Cubic SnRuGe from first principles

SnRuGe was derived from SnCoGe (F-43m) by replacing Co by Ru.

How was it computed?
We optimised the atoms and lattice with plane-wave r2SCAN in our DFT code, keeping the symmetry. For comparison we relaxed it with PBEsol (our DFT code).

Computing times, on virtual CPUs of a shared AMD EPYC server
Method | k-points | One run
r2SCAN (our DFT code) | 11×11×11 | 27 s on 1 CPU
PBEsol (our DFT code) | 11×11×11 | 20 s on 1 CPU
MS0 (VASP) | 11×11×11 | not given
revTPSS (VASP) | 11×11×11 | not given
HSE06 (our DFT code) | 9×9×9 | 24 s on 4 CPUs
HISS (our DFT code) | 9×9×9 | 26 s on 4 CPUs
RPA@r2SCAN (VASP) | n/a | not given
PBEsol+DMFT (w2dynamics) | 18×18×18 | not given
One run is the wall time to compute the 3-atom cell from scratch, at fixed geometry with those k-points, plus any analysis of its bands, orbitals and charges, which differs between methods. The RPA's time for a cell covers about twenty starts of its program, on the primitive cell and several k-meshes, which count as one run. DMFT's k-points and times are for primitive cells, which can have fewer atoms, and one run covers its bands and all the iterations of its loop.

The plasma energy is the unscreened one, from the bands' slopes on the Fermi surface, which was sampled on a fine grid of its own, and not on the k-mesh. It is not the plasmon's energy, which is shifted by transitions between bands. Among metals that have been measured, Drude fits to optical data mostly come within 10% of such values for simple and noble metals. They are up to about 40% lower for transition metals and their compounds, and lower still for strongly correlated ones. The product ρλ of resistivity and mean free path follows from the Fermi surface alone, which was sampled on a fine grid of its own, and not on the k-mesh. It assumes one mean free path λ for all electrons, and gives neither ρ nor λ by itself. The smaller it is, the less resistivity a thin film's or wire's surfaces add. As a guide to real films it is rough: among metals that have been measured, fits to resistivity against thickness match it for some, and are larger for most, at times tenfold.

Where are the atoms?
Cubic, F-43m (No. 216), with a = 6.128 Å
Ru 4a (0, 0, 0)
Ge 4d (1/4, 1/4, 3/4)
Sn 4c (1/4, 1/4, 1/4)

What is known of its stability?
At 0 K, PBEsol finds an imaginary vibration in a supercell of 192 atoms, which may only come from too few k-points, though AM05 in the program VASP finds no imaginary vibration at the zone centre. In r2SCAN it is unstable against its elements. The RPA's numerical error is about 5 meV per atom in a crystal with a clear gap and 15 in one without, or at times three times that, so it doesn't resolve smaller differences. In RPA@r2SCAN (VASP), at the r2SCAN geometry, this crystal's formation energy from the elements is 0.064 eV/atom.

What does the calculation predict?
Formation energy (eV/atom): r2SCAN gives 0.055, PBEsol gives −0.003
Volume per atom (Å³): r2SCAN gives 19.18, PBEsol gives 18.97
Drude plasma energy (mean over directions), in eV: r2SCAN gives 5.53, PBEsol gives 5.32
Resistivity times mean free path, ρλ (mean over directions), in 10⁻¹⁶ Ω m²: r2SCAN gives 9.1, PBEsol gives 9.1

It has no band gap in r2SCAN, and the states at the Fermi level are mainly Ru d and Ge p. It has none in HSE06 or HISS either. Dynamical mean-field theory (PBEsol+DMFT in w2dynamics; U = 4.7 eV and J = 0.62 eV on Ru d) describes the paramagnet at 600 K. Such results depend on U and J. The paramagnet is a Fermi liquid. It has a mass enhancement of 1.1 and no large unscreened d moment.